Relaxed structures: K2HfNbO6

In K2HfNbO6, every Hf atom was replaced by Ti or Sn. Each began in the structure of K2HfNbO6, and the atoms and the lattice relaxed within its symmetry.

K2HfNbO6 (Fm-3m), relaxed in SCAN (VASP):
{"group": "Fm-3m", "cell": {"a": 8.145}, "sites": [["Hf", "4a", 0, 0, 0], ["K", "8c", 0.25, 0.25, 0.25], ["Nb", "4b", 0, 0, 0.5], ["O", "24e", 0, 0, 0.2536]]}

K2HfNbO6 (Fm-3m), relaxed in MS0 (VASP):
{"group": "Fm-3m", "cell": {"a": 8.134}, "sites": [["Hf", "4a", 0, 0, 0], ["K", "8c", 0.25, 0.25, 0.25], ["Nb", "4b", 0, 0, 0.5], ["O", "24e", 0, 0, 0.2552]]}

K2TiNbO6 (Fm-3m), unstable to distortion according to a learned potential, relaxed in SCAN (VASP):
{"group": "Fm-3m", "cell": {"a": 7.954}, "sites": [["K", "8c", 0.25, 0.25, 0.25], ["Nb", "4b", 0, 0, 0.5], ["O", "24e", 0, 0, 0.2475], ["Ti", "4a", 0, 0, 0]]}

K2TiNbO6 (Fm-3m), unstable to distortion according to a learned potential, relaxed in MS0 (VASP):
{"group": "Fm-3m", "cell": {"a": 7.944}, "sites": [["K", "8c", 0.25, 0.25, 0.25], ["Nb", "4b", 0, 0, 0.5], ["O", "24e", 0, 0, 0.2492], ["Ti", "4a", 0, 0, 0]]}

K2SnNbO6 (Fm-3m), relaxed in SCAN (VASP):
{"group": "Fm-3m", "cell": {"a": 8.109}, "sites": [["K", "8c", 0.25, 0.25, 0.25], ["Nb", "4b", 0, 0, 0.5], ["O", "24e", 0, 0, 0.2535], ["Sn", "4a", 0, 0, 0]]}

K2SnNbO6 (Fm-3m), relaxed in MS0 (VASP):
{"group": "Fm-3m", "cell": {"a": 8.096}, "sites": [["K", "8c", 0.25, 0.25, 0.25], ["Nb", "4b", 0, 0, 0.5], ["O", "24e", 0, 0, 0.2551], ["Sn", "4a", 0, 0, 0]]}
